Relaxed structures: Sr2YLuAg2Se6

In Sr2YLuAg2Se6, every Lu atom was replaced by Al, Sc, In or La. Each began in the structure of Sr2YLuAg2Se6, and the atoms and the lattice relaxed within its symmetry.

Sr2YLuAg2Se6 (Cm), relaxed in PBEsol:
{"group": "Cm", "cell": {"a": 17.847, "b": 4.056, "c": 8.442, "beta": 102.65}, "sites": [["Ag", "2a", 0.0341, 0, 0.7133], ["Ag", "2a", 0.4681, 0.5, 0.2887], ["Lu", "2a", 0.334, 0, 0.4104], ["Se", "2a", 0.173, 0, 0.3586], ["Se", "2a", 0.1846, 0, 0.8299], ["Se", "2a", 0.3168, 0.5, 0.1752], ["Se", "2a", 0.328, 0.5, 0.6354], ["Se", "2a", 0.4975, 0, 0.5023], ["Se", "2a", 0.4999, 0.5, 0.0002], ["Sr", "2a", 0.1309, 0.5, 0.0729], ["Sr", "2a", 0.3692, 0, 0.9255], ["Y", "2a", 0.1639, 0.5, 0.5877]]}

Sr2YAlAg2Se6 (Cm), relaxed in r2SCAN:
{"group": "Cm", "cell": {"a": 17.605, "b": 4.02, "c": 8.638, "beta": 103.95}, "sites": [["Ag", "2a", 0.0252, 0, 0.7068], ["Ag", "2a", 0.4922, 0.5, 0.2924], ["Al", "2a", 0.3268, 0, 0.4195], ["Se", "2a", 0.0003, 0, 0.996], ["Se", "2a", 0.1768, 0, 0.3549], ["Se", "2a", 0.1838, 0, 0.8192], ["Se", "2a", 0.3238, 0.5, 0.2139], ["Se", "2a", 0.3259, 0.5, 0.6218], ["Se", "2a", 0.4848, 0, 0.4977], ["Sr", "2a", 0.1364, 0.5, 0.0661], ["Sr", "2a", 0.3672, 0, 0.9345], ["Y", "2a", 0.1568, 0.5, 0.5773]]}

Sr2YScAg2Se6 (Cm), relaxed in r2SCAN:
{"group": "Cm", "cell": {"a": 17.86, "b": 4.073, "c": 8.609, "beta": 103.15}, "sites": [["Ag", "2a", 0.028, 0, 0.7127], ["Ag", "2a", 0.4762, 0.5, 0.2897], ["Sc", "2a", 0.3323, 0, 0.413], ["Se", "2a", 0.1748, 0, 0.3579], ["Se", "2a", 0.1836, 0, 0.8237], ["Se", "2a", 0.3193, 0.5, 0.191], ["Se", "2a", 0.3281, 0.5, 0.628], ["Se", "2a", 0.4943, 0, 0.5024], ["Se", "2a", 0.4997, 0.5, 0], ["Sr", "2a", 0.1333, 0.5, 0.0703], ["Sr", "2a", 0.3674, 0, 0.9279], ["Y", "2a", 0.163, 0.5, 0.5833]]}

Sr2YInAg2Se6 (Cm), relaxed in r2SCAN:
{"group": "Cm", "cell": {"a": 17.934, "b": 4.102, "c": 8.657, "beta": 103.92}, "sites": [["Ag", "2a", 0.0271, 0, 0.7063], ["Ag", "2a", 0.4939, 0.5, 0.2925], ["In", "2a", 0.3282, 0, 0.417], ["Se", "2a", 0.1692, 0, 0.3553], ["Se", "2a", 0.183, 0, 0.8216], ["Se", "2a", 0.3222, 0.5, 0.1954], ["Se", "2a", 0.3246, 0.5, 0.6358], ["Se", "2a", 0.4914, 0, 0.4993], ["Se", "2a", 0.4997, 0.5, 0.9933], ["Sr", "2a", 0.1336, 0.5, 0.0659], ["Sr", "2a", 0.3684, 0, 0.9346], ["Y", "2a", 0.1589, 0.5, 0.583]]}

Sr2LaYAg2Se6 (Cm), relaxed in r2SCAN:
{"group": "Cm", "cell": {"a": 18.433, "b": 4.191, "c": 8.693, "beta": 103.78}, "sites": [["Ag", "2a", 0.0253, 0, 0.7078], ["Ag", "2a", 0.4721, 0.5, 0.2852], ["La", "2a", 0.3374, 0, 0.4148], ["Se", "2a", 0.0006, 0, 0.9983], ["Se", "2a", 0.0051, 0.5, 0.4959], ["Se", "2a", 0.1697, 0, 0.3625], ["Se", "2a", 0.1786, 0, 0.8235], ["Se", "2a", 0.3187, 0.5, 0.1639], ["Se", "2a", 0.3265, 0.5, 0.6535], ["Sr", "2a", 0.1302, 0.5, 0.0712], ["Sr", "2a", 0.3698, 0, 0.9321], ["Y", "2a", 0.166, 0.5, 0.5912]]}

Sr2LaYAg2Se6 (Cm), held on the lattice of Sr2YLuAg2Se6, relaxed in PBEsol:
{"group": "Cm", "cell": {"a": 17.847, "b": 4.056, "c": 8.442, "beta": 102.65}, "sites": [["Ag", "2a", 0.0339, 0, 0.7202], ["Ag", "2a", 0.4704, 0.5, 0.2958], ["La", "2a", 0.1628, 0.5, 0.588], ["Se", "2a", 0.171, 0, 0.3442], ["Se", "2a", 0.1852, 0, 0.8447], ["Se", "2a", 0.3191, 0.5, 0.1645], ["Se", "2a", 0.3317, 0.5, 0.6353], ["Se", "2a", 0.4941, 0, 0.5103], ["Se", "2a", 0.4991, 0.5, 0.0042], ["Sr", "2a", 0.1295, 0.5, 0.0701], ["Sr", "2a", 0.3701, 0, 0.921], ["Y", "2a", 0.333, 0, 0.4016]]}

Sr2LaYAg2Se6 (Cm), held on the lattice of Sr2YLuAg2Se6, relaxed in r2SCAN:
{"group": "Cm", "cell": {"a": 18.011, "b": 4.105, "c": 8.636, "beta": 103.21}, "sites": [["Ag", "2a", 0.0237, 0, 0.7074], ["Ag", "2a", 0.4722, 0.5, 0.2836], ["La", "2a", 0.3371, 0, 0.4121], ["Se", "2a", 0.0008, 0, 0.9983], ["Se", "2a", 0.0054, 0.5, 0.495], ["Se", "2a", 0.168, 0, 0.3631], ["Se", "2a", 0.1798, 0, 0.8279], ["Se", "2a", 0.3167, 0.5, 0.1595], ["Se", "2a", 0.3289, 0.5, 0.6541], ["Sr", "2a", 0.1313, 0.5, 0.0741], ["Sr", "2a", 0.3691, 0, 0.9303], ["Y", "2a", 0.1668, 0.5, 0.5947]]}
